Relaxed structures: CuInSe2

The amount of Sn in CuInSe2 was varied, by putting it in place of one In atom in cells of 32 and 16 atoms. In each cell the atoms and the lattice relaxed.

Sn substituting for In in CuInSe2 (I-42d), 12.5% Sn, relaxed in PBE (GPAW):
{"group": "I-4", "cell": {"a": 8.325, "c": 23.676}, "sites": [["Cu", "4e", 0, 0, 0.2484], ["Cu", "4f", 0, 0.5, 0.001], ["Cu", "8g", 0.249, 0.2507, 0.8748], ["In", "2b", 0, 0, 0.5], ["In", "2c", 0, 0.5, 0.25], ["In", "2d", 0, 0.5, 0.75], ["In", "8g", 0.2462, 0.2482, 0.6261], ["Se", "8g", 0.0136, 0.2749, 0.9355], ["Se", "8g", 0.0139, 0.7636, 0.1869], ["Se", "8g", 0.0149, 0.2637, 0.4371], ["Se", "8g", 0.0167, 0.7669, 0.689], ["Sn", "2a", 0, 0, 0]]}

Sn substituting for In in CuInSe2 (I-42d), 25% Sn, relaxed in PBE (GPAW):
16
Lattice="-2.9454 2.9461 -5.9452 2.9454 -2.9461 -5.9452 -5.9028 -5.9042 0" pbc="T T T"
In -2.951 -2.952 -11.88
Cu 0 0 -11.867
Se -4.593 -4.433 -10.39
Se -1.31 -1.471 -10.39
Se -7.445 -4.213 -7.477
Se 1.542 -1.692 -7.477
Se -1.465 -4.241 -7.424
Se -4.438 -1.663 -7.424
Cu -2.951 -2.952 -5.98
Sn 0 0 -5.937
Se -4.176 -4.362 -4.438
Se -1.727 -1.542 -4.438
Cu -2.97 -5.906 -2.975
In -0.039 -2.963 -2.971
In -5.864 -2.941 -2.971
Cu -2.932 0.001 -2.975
